Relaxed structures: YNi4GaAl2

Films of YNi4GaAl2 with (11-20) faces were cut to different thicknesses. Each has the bulk's composition, and bare surfaces. Indices refer to the conventional cell of the ordered crystal (R-3m). The in-plane lattice was held at the bulk's, and all atoms relaxed.

The (11-20) surface of YNi4GaAl2 (R-3m), 4.0 Å film, relaxed in r2SCAN:
16
Lattice="8.4921 0.0254 0 -1.9259 6.6967 0 0 0 15.0094" pbc="T T F"
Ga 4.246 0.013 6.211
Al 2.101 1.738 6.393
Al 4.465 4.984 6.393
Ni 4.423 2.522 6.601
Ni 2.143 4.2 6.601
Ni 6.396 0.76 6.679
Y -0.963 3.348 6.683
Ni 0.171 5.962 6.679
Y 0 0 8.326
Ni 1.134 2.614 8.33
Ni 5.433 4.109 8.33
Ni 3.106 0.851 8.408
Ni 3.46 5.871 8.408
Al 5.428 1.636 8.617
Al 1.138 5.086 8.617
Ga 3.283 3.361 8.798

The (11-20) surface of YNi4GaAl2 (R-3m), 4.0 Å film, relaxed in PBEsol:
16
Lattice="8.3986 0.0016 0 -1.9235 6.6882 0 0 0 15.0094" pbc="T T F"
Ga 4.199 0.001 6.22
Al 2.042 1.74 6.391
Al 4.433 4.95 6.391
Ni 4.387 2.495 6.608
Ni 2.088 4.195 6.608
Ni 6.361 0.734 6.664
Y -0.962 3.344 6.677
Ni 0.114 5.956 6.664
Y 0 0 8.333
Ni 1.076 2.612 8.345
Ni 5.399 4.078 8.345
Ni 3.05 0.851 8.401
Ni 3.425 5.839 8.401
Al 5.395 1.606 8.618
Al 1.08 5.084 8.618
Ga 3.238 3.345 8.789

The (11-20) surface of YNi4GaAl2 (R-3m), 6.0 Å film, relaxed in r2SCAN:
24
Lattice="8.4921 0.0254 0 -1.9259 6.6967 0 0 0 17.0187" pbc="T T F"
Ga 4.246 0.013 6.293
Ni 6.455 0.661 6.525
Al 2.042 1.793 6.492
Al 4.524 4.929 6.492
Ni 0.111 6.061 6.525
Ni 4.479 2.488 6.614
Y -0.963 3.348 6.621
Ni 2.087 4.234 6.614
Y 0 0 8.509
Ni 3.176 0.871 8.509
Al 5.646 1.598 8.509
Ni 1.025 2.677 8.509
Ga 3.283 3.361 8.509
Ni 5.541 4.045 8.509
Al 0.92 5.124 8.509
Ni 3.39 5.851 8.509
Ni 4.479 2.488 10.404
Y -0.963 3.348 10.398
Ni 2.087 4.234 10.404
Ni 6.455 0.661 10.494
Al 2.042 1.793 10.527
Al 4.524 4.929 10.527
Ni 0.111 6.061 10.494
Ga 4.246 0.013 10.726

The (11-20) surface of YNi4GaAl2 (R-3m), 6.0 Å film, relaxed in PBEsol:
24
Lattice="8.3986 0.0016 0 -1.9235 6.6882 0 0 0 17.0187" pbc="T T F"
Ga 4.199 0.001 6.293
Ni 6.419 0.648 6.53
Al 1.996 1.78 6.483
Al 4.479 4.91 6.483
Ni 0.057 6.041 6.53
Ni 4.438 2.468 6.619
Y -0.962 3.344 6.618
Ni 2.037 4.222 6.619
Y 0 0 8.509
Ni 3.125 0.861 8.509
Al 5.599 1.578 8.509
Ni 0.983 2.665 8.509
Ga 3.238 3.345 8.509
Ni 5.492 4.025 8.509
Al 0.876 5.112 8.509
Ni 3.35 5.829 8.509
Ni 4.438 2.468 10.399
Y -0.962 3.344 10.401
Ni 2.037 4.222 10.399
Ni 6.419 0.648 10.489
Al 1.996 1.78 10.536
Al 4.479 4.91 10.536
Ni 0.057 6.041 10.489
Ga 4.199 0.001 10.726

The (11-20) surface of YNi4GaAl2 (R-3m), 8.0 Å film, relaxed in r2SCAN:
32
Lattice="8.4921 0.0254 0 -1.9259 6.6967 0 0 0 19.0281" pbc="T T F"
Ga 4.246 0.013 6.294
Ni 6.441 0.679 6.539
Al 2.077 1.776 6.477
Al 4.49 4.946 6.477
Ni 0.125 6.043 6.539
Ni 4.487 2.481 6.616
Y -0.963 3.348 6.603
Ni 2.079 4.241 6.616
Ni 1.044 2.687 8.445
Ni 5.522 4.035 8.445
Y 0 0 8.488
Ni 3.155 0.876 8.539
Al 5.656 1.62 8.547
Ga 3.283 3.361 8.513
Al 0.91 5.102 8.547
Ni 3.411 5.846 8.539
Ga 4.246 0.013 10.515
Al 1.873 1.753 10.481
Ni 4.374 2.497 10.489
Y -0.963 3.348 10.54
Ni 2.192 4.225 10.489
Al 4.693 4.969 10.481
Ni 6.485 0.686 10.583
Ni 0.081 6.036 10.583
Y 0 0 12.425
Ni 3.042 0.893 12.412
Ni 3.524 5.829 12.412
Ni 1.088 2.695 12.489
Ni 5.478 4.027 12.489
Al 5.453 1.598 12.552
Al 1.114 5.124 12.552
Ga 3.283 3.361 12.734

The (11-20) surface of YNi4GaAl2 (R-3m), 8.0 Å film, relaxed in PBEsol:
32
Lattice="8.3986 0.0016 0 -1.9235 6.6882 0 0 0 19.0281" pbc="T T F"
Ga 4.199 0.001 6.286
Ni 6.401 0.666 6.547
Al 2.031 1.765 6.467
Al 4.444 4.925 6.467
Ni 0.074 6.024 6.547
Ni 4.449 2.46 6.624
Y -0.962 3.344 6.593
Ni 2.026 4.23 6.624
Ni 0.998 2.672 8.443
Ni 5.477 4.017 8.443
Y 0 0 8.483
Ni 3.101 0.863 8.538
Ga 3.238 3.345 8.516
Ni 3.374 5.827 8.538
Al 5.613 1.606 8.552
Al 0.862 5.084 8.552
Ga 4.199 0.001 10.512
Al 1.824 1.74 10.476
Ni 4.336 2.483 10.49
Y -0.962 3.344 10.545
Ni 2.14 4.207 10.49
Al 4.651 4.95 10.476
Ni 6.439 0.673 10.586
Ni 0.036 6.017 10.586
Y 0 0 12.435
Ni 2.988 0.886 12.405
Ni 3.487 5.804 12.405
Ni 1.036 2.68 12.481
Ni 5.439 4.01 12.481
Al 5.405 1.581 12.561
Al 1.07 5.109 12.561
Ga 3.238 3.345 12.742

The (11-20) surface of YNi4GaAl2 (R-3m), 10.0 Å film, relaxed in r2SCAN:
40
Lattice="8.4921 0.0254 0 -1.9259 6.6967 0 0 0 21.0375" pbc="T T F"
Ga 4.246 0.013 6.326
Ni 6.447 0.683 6.511
Al 2.067 1.782 6.488
Al 4.5 4.94 6.488
Ni 0.119 6.039 6.511
Ni 4.462 2.476 6.616
Y -0.963 3.348 6.602
Ni 2.104 4.246 6.616
Y 0 0 8.448
Al 5.65 1.617 8.516
Ni 1.048 2.693 8.463
Ga 3.283 3.361 8.54
Ni 5.518 4.029 8.463
Al 0.916 5.106 8.516
Ni 3.149 0.89 8.552
Ni 3.417 5.832 8.552
Ga 4.246 0.013 10.519
Ni 6.476 0.658 10.519
Al 1.849 1.741 10.519
Ni 4.414 2.488 10.519
Y -0.963 3.348 10.519
Ni 2.152 4.234 10.519
Al 4.717 4.981 10.519
Ni 0.09 6.064 10.519
Ni 3.149 0.89 12.485
Al 5.65 1.617 12.521
Ga 3.283 3.361 12.497
Al 0.916 5.106 12.521
Ni 3.417 5.832 12.485
Y 0 0 12.589
Ni 1.048 2.693 12.574
Ni 5.518 4.029 12.574
Ni 4.462 2.476 14.421
Y -0.963 3.348 14.435
Ni 2.104 4.246 14.421
Ni 6.447 0.683 14.527
Al 2.067 1.782 14.549
Al 4.5 4.94 14.549
Ni 0.119 6.039 14.527
Ga 4.246 0.013 14.712

The (11-20) surface of YNi4GaAl2 (R-3m), 10.0 Å film, relaxed in PBEsol:
40
Lattice="8.3986 0.0016 0 -1.9235 6.6882 0 0 0 21.0375" pbc="T T F"
Ga 4.199 0.001 6.324
Ni 6.405 0.673 6.518
Al 2.022 1.769 6.483
Al 4.453 4.921 6.483
Ni 0.07 6.017 6.518
Ni 4.422 2.457 6.624
Y -0.962 3.344 6.599
Ni 2.053 4.233 6.624
Y 0 0 8.437
Al 5.602 1.6 8.523
Ni 1.002 2.678 8.464
Ga 3.238 3.345 8.545
Ni 5.473 4.011 8.464
Al 0.873 5.09 8.523
Ni 3.093 0.877 8.556
Ni 3.382 5.813 8.556
Ga 4.199 0.001 10.519
Ni 6.438 0.645 10.519
Al 1.797 1.727 10.519
Ni 4.373 2.473 10.519
Y -0.962 3.344 10.519
Ni 2.102 4.216 10.519
Al 4.678 4.963 10.519
Ni 0.037 6.045 10.519
Ni 3.093 0.877 12.481
Al 5.602 1.6 12.515
Ga 3.238 3.345 12.493
Al 0.873 5.09 12.515
Ni 3.382 5.813 12.481
Y 0 0 12.6
Ni 1.002 2.678 12.573
Ni 5.473 4.011 12.573
Ni 4.422 2.457 14.413
Y -0.962 3.344 14.438
Ni 2.053 4.233 14.413
Ni 6.405 0.673 14.52
Ni 0.07 6.017 14.52
Al 2.022 1.769 14.555
Al 4.453 4.921 14.555
Ga 4.199 0.001 14.713
